Relaxed structures: ZrN

In ZrN at 10 GPa, every Zr atom was replaced by V, Nb or In. Each began in the structure of ZrN, and the atoms and the lattice relaxed at 10 GPa within its symmetry.

VN (Fm-3m), at 10 GPa, relaxed in PBEsol (ABINIT):
{"group": "Fm-3m", "cell": {"a": 4.037}, "sites": [["N", "4b", 0, 0, 0.5], ["V", "4a", 0, 0, 0]]}

NbN (Fm-3m), at 10 GPa, relaxed in PBEsol (ABINIT):
{"group": "Fm-3m", "cell": {"a": 4.341}, "sites": [["N", "4b", 0, 0, 0.5], ["Nb", "4a", 0, 0, 0]]}

InN (Fm-3m), at 10 GPa, relaxed in PBEsol (ABINIT):
{"group": "Fm-3m", "cell": {"a": 4.577}, "sites": [["In", "4a", 0, 0, 0], ["N", "4b", 0, 0, 0.5]]}
